Relaxed structures: K2Pt

In K2Pt, every K atom was replaced by Na, Rb or Cs. Each began in the structure of K2Pt, and the atoms and the lattice relaxed within its symmetry.

K2Pt (Fm-3m), relaxed in PBEsol (Quantum ESPRESSO) (doubtful: two programs disagree under PBEsol):
{"group": "Fm-3m", "cell": {"a": 7.435}, "sites": [["K", "8c", 0.25, 0.25, 0.25], ["Pt", "4a", 0, 0, 0]]}

Na2Pt (Fm-3m), relaxed in HSE06 (VASP):
{"group": "Fm-3m", "cell": {"a": 6.8}, "sites": [["Na", "8c", 0.25, 0.25, 0.25], ["Pt", "4a", 0, 0, 0]]}

Na2Pt (Fm-3m), relaxed in LDA (GPAW):
{"group": "Fm-3m", "cell": {"a": 6.581}, "sites": [["Na", "8c", 0.25, 0.25, 0.25], ["Pt", "4a", 0, 0, 0]]}

Rb2Pt (Fm-3m), relaxed in PBEsol (Quantum ESPRESSO):
{"group": "Fm-3m", "cell": {"a": 7.728}, "sites": [["Pt", "4a", 0, 0, 0], ["Rb", "8c", 0.25, 0.25, 0.25]]}

Rb2Pt (Fm-3m), relaxed in r2SCAN (VASP):
{"group": "Fm-3m", "cell": {"a": 7.869}, "sites": [["Pt", "4a", 0, 0, 0], ["Rb", "8c", 0.25, 0.25, 0.25]]}

Rb2Pt (Fm-3m), relaxed in LDA (GPAW):
{"group": "Fm-3m", "cell": {"a": 7.561}, "sites": [["Pt", "4a", 0, 0, 0], ["Rb", "8c", 0.25, 0.25, 0.25]]}

Cs2Pt (Fm-3m), relaxed in HSE06 (VASP):
{"group": "Fm-3m", "cell": {"a": 8.24}, "sites": [["Cs", "8c", 0.25, 0.25, 0.25], ["Pt", "4a", 0, 0, 0]]}

Cs2Pt (Fm-3m), relaxed in PBEsol (Quantum ESPRESSO):
{"group": "Fm-3m", "cell": {"a": 7.908}, "sites": [["Cs", "8c", 0.25, 0.25, 0.25], ["Pt", "4a", 0, 0, 0]]}

Cs2Pt (Fm-3m), relaxed in LDA (GPAW):
{"group": "Fm-3m", "cell": {"a": 7.788}, "sites": [["Cs", "8c", 0.25, 0.25, 0.25], ["Pt", "4a", 0, 0, 0]]}

Rb2Pt (Fm-3m), held on the lattice of K2Pt, relaxed in HSE06 (VASP) (doubtful: two programs disagree under PBEsol):
{"group": "Fm-3m", "cell": {"a": 7.671}, "sites": [["Pt", "4a", 0, 0, 0], ["Rb", "8c", 0.25, 0.25, 0.25]]}

Rb2Pt (Fm-3m), held on the lattice of K2Pt, relaxed in PBEsol (Quantum ESPRESSO) (doubtful: two programs disagree under PBEsol):
{"group": "Fm-3m", "cell": {"a": 7.435}, "sites": [["Pt", "4a", 0, 0, 0], ["Rb", "8c", 0.25, 0.25, 0.25]]}

Rb2Pt (Fm-3m), held on the lattice of K2Pt, relaxed in r2SCAN (VASP) (doubtful: two programs disagree under PBEsol):
{"group": "Fm-3m", "cell": {"a": 7.559}, "sites": [["Pt", "4a", 0, 0, 0], ["Rb", "8c", 0.25, 0.25, 0.25]]}

Rb2Pt (Fm-3m), held on the lattice of K2Pt, relaxed in LDA (GPAW):
{"group": "Fm-3m", "cell": {"a": 7.264}, "sites": [["Pt", "4a", 0, 0, 0], ["Rb", "8c", 0.25, 0.25, 0.25]]}
